Relaxed structures: Zr2N2O

In Zr2N2O, every Zr atom was replaced by Ti, Ge or Hf. Each began in the structure of Zr2N2O, and the atoms and the lattice relaxed within its symmetry.

Zr2N2O (I4/mmm), relaxed in PBEsol+U (VASP):
{"group": "I4/mmm", "cell": {"a": 3.992, "c": 11.022}, "sites": [["N", "4d", 0, 0.5, 0.25], ["O", "2b", 0, 0, 0.5], ["Zr", "4e", 0, 0, 0.3223]]}

Zr2N2O (I4/mmm), relaxed in LDA (SIESTA):
{"group": "I4/mmm", "cell": {"a": 3.967, "c": 10.992}, "sites": [["N", "4d", 0, 0.5, 0.25], ["O", "2b", 0, 0, 0.5], ["Zr", "4e", 0, 0, 0.3227]]}

Ti2N2O (I4/mmm), relaxed in PBEsol+U (VASP):
{"group": "I4/mmm", "cell": {"a": 3.824, "c": 10.081}, "sites": [["N", "4d", 0, 0.5, 0.25], ["O", "2b", 0, 0, 0.5], ["Ti", "4e", 0, 0, 0.3174]]}

Ge2N2O (I4/mmm), unstable to distortion according to a learned potential, relaxed in PBEsol+U (VASP):
{"group": "I4/mmm", "cell": {"a": 3.694, "c": 9.949}, "sites": [["Ge", "4e", 0, 0, 0.3231], ["N", "4d", 0, 0.5, 0.25], ["O", "2b", 0, 0, 0.5]]}

Ge2N2O (I4/mmm), unstable to distortion according to a learned potential, relaxed in LDA (SIESTA):
{"group": "I4/mmm", "cell": {"a": 3.676, "c": 9.901}, "sites": [["Ge", "4e", 0, 0, 0.3237], ["N", "4d", 0, 0.5, 0.25], ["O", "2b", 0, 0, 0.5]]}

Hf2N2O (I4/mmm), relaxed in PBEsol+U (VASP):
{"group": "I4/mmm", "cell": {"a": 3.966, "c": 10.814}, "sites": [["Hf", "4e", 0, 0, 0.3209], ["N", "4d", 0, 0.5, 0.25], ["O", "2b", 0, 0, 0.5]]}

Ti2N2O (I4/mmm), held on the lattice of Zr2N2O, relaxed in PBEsol+U (VASP):
{"group": "I4/mmm", "cell": {"a": 3.992, "c": 11.021}, "sites": [["N", "4d", 0, 0.5, 0.25], ["O", "2b", 0, 0, 0.5], ["Ti", "4e", 0, 0, 0.3222]]}

Ti2N2O (I4/mmm), held on the lattice of Zr2N2O, relaxed in LDA (SIESTA):
{"group": "I4/mmm", "cell": {"a": 3.968, "c": 10.992}, "sites": [["N", "4d", 0, 0.5, 0.25], ["O", "2b", 0, 0, 0.5], ["Ti", "4e", 0, 0, 0.3234]]}
